Crystal record: Ca4Ru4B3C (I4mm)

This crystal was modelled from CaRuB (P4/nmm) by replacing 25% of the B by C in an ordered pattern.

How was it computed?
Structure relaxed by r2SCAN in our DFT code. Relaxed separately: the hybrid HISS (our DFT code), PBEsol (our DFT code) and the machine-learned potential PET-MAD-S 1.6.

Computing times, on virtual CPUs of a shared AMD EPYC server
Method | k-points | One run
r2SCAN (our DFT code) | 6×6×6 | 2.4 min on 1 CPU
PBEsol (our DFT code) | 6×6×6 | 45 s on 1 CPU
SCAN (VASP) | 6×6×6 | not given
HISS (our DFT code) | 6×6×6 | 69 s on 8 CPUs
PET-MAD-S 1.6 | n/a | under 1 s on 1 CPU
One run is the wall time to compute the 12-atom cell from scratch, at fixed geometry with those k-points, plus any analysis of its bands, orbitals and charges, which differs between methods.

The formation energy's elemental references include diamond-cubic C. HISS tends to make a metal's bands too wide and its moments too large, so a GGA is often nearer to measurement. HISS is a doubly range-separated hybrid on PBE, with exact exchange only at middle range. The density of states is a broadened average over interpolated bands, and can be 20% or more from the value at the Fermi level itself.

Where are the atoms?
data_Ca4Ru4B3C
_symmetry_space_group_name_H-M 'I4mm'
_symmetry_Int_Tables_number 107
_cell_length_a 5.598
_cell_length_b 5.598
_cell_length_c 16.063
_cell_angle_alpha 90
_cell_angle_beta 90
_cell_angle_gamma 90
loop_
_atom_site_label
_atom_site_fract_x
_atom_site_fract_y
_atom_site_fract_z
C1 0 0 0.2184
B1 0 0 0.7064
B2 0 0.5 0.2918
Ca1 0 0 0.892
Ca2 0 0 0.395
Ca3 0 0.5 0.1048
Ru1 0.2474 0.2474 0.2488

What does the calculation predict?
Property | r2SCAN | HISS | PBEsol | PET-MAD-S 1.6
Formation energy (eV/atom) | −0.275 | n/a | −0.206 | −0.300
Volume per atom (Å³) | 20.97 | 21.13 | 20.36 | 19.90
Bulk modulus (GPa) | 47 | n/a | 44 | 42
Density of states within 0.4 eV of E_F (states/eV per atom) | 0.53 | 0.29 | 0.58 | n/a
Shear modulus (GPa) | 31 | n/a | 30 | 36

It has no band gap in r2SCAN. It has none in HISS either. With 8×8×8 k-points in place of 6×6×6, r2SCAN gives a bulk modulus of 41 GPa.

What is known of its stability?
At 0 K, PBEsol finds no imaginary vibration at the zone centre. Its r2SCAN energy of mixing from CaRuB and CaRuC in the P4/nmm structure is −6 meV/atom.